Computed properties of Ta4IrGa (I422)

Ta4IrGa was modelled from Ta4CoGa (I422) by replacing Co by Ir.

How was it computed?
The geometry is from r2SCAN (our DFT code, 500 eV cutoff) under symmetry constraints. Single-point runs followed with the hybrid HSE06 (our DFT code) and the hybrid HSE03+SOC (our DFT code). Values from PBEsol (our DFT code) follow a separate relaxation.

Computing times, on virtual CPUs of a shared AMD EPYC server
Method | k-points | One run
r2SCAN (our DFT code) | 10×10×10 | 78 s on 1 CPU
r2SCAN (VASP) | 10×10×10 | not given
PBEsol (our DFT code) | 10×10×10 | 51 s on 1 CPU
r2SCAN-L (VASP) | 10×10×10 | not given
r2SCAN+rVV10 (our DFT code) | 10×10×10 | 95 s on 4 CPUs
HSE06 (our DFT code) | 8×8×8 | 47 s on 6 CPUs
HSE03+SOC (our DFT code) | 8×8×8 | 2.4 min on 16 CPUs
One run is the wall time to compute the 6-atom cell from scratch, at fixed geometry with those k-points, plus any analysis of its bands, orbitals and charges, which differs between methods.

HSE06 tends to make a metal's bands too wide and its moments too large, so a GGA is often nearer to measurement. HSE03+SOC tends to make a metal's bands too wide and its moments too large, so a GGA is often nearer to measurement. HSE03 is the screened hybrid HSE with about the range that was first printed for it, which is shorter than HSE06's. The density of states is a broadened average over interpolated bands, and can be 20% or more from the value at the Fermi level itself.

What does the calculation predict?
Property | Method and value
Formation energy (eV/atom) | r2SCAN gives −0.331, PBEsol gives −0.282
Volume per atom (Å³) | r2SCAN gives 17.09, PBEsol gives 16.81
Density of states at E_F (states/eV per atom) | r2SCAN gives 0.88, HSE06 gives 0.73, PBEsol gives 0.93, HSE03+SOC gives 0.77

It has no band gap in r2SCAN, and the states at the Fermi level are mainly Ta d. It has none in HSE06 or HSE03+SOC either.

What is known of its stability?
At 0 K, the machine-learned potential SevenNet-0 finds no imaginary vibration in a supercell of 48 atoms.

Where are the atoms?
The crystal is tetragonal (I422). Its primitive cell in POSCAR format:
Ta4IrGa
1.0
-3.1712 3.1712 2.5491
3.1712 -3.1712 2.5491
3.1712 3.1712 -2.5491
Ir Ga Ta
1 1 4
Direct
0 0 0
0.5 0.5 0
0.9061 0.4061 0.8122
0.4061 0.5939 0.5
0.5939 0.0939 0.1878
0.0939 0.9061 0.5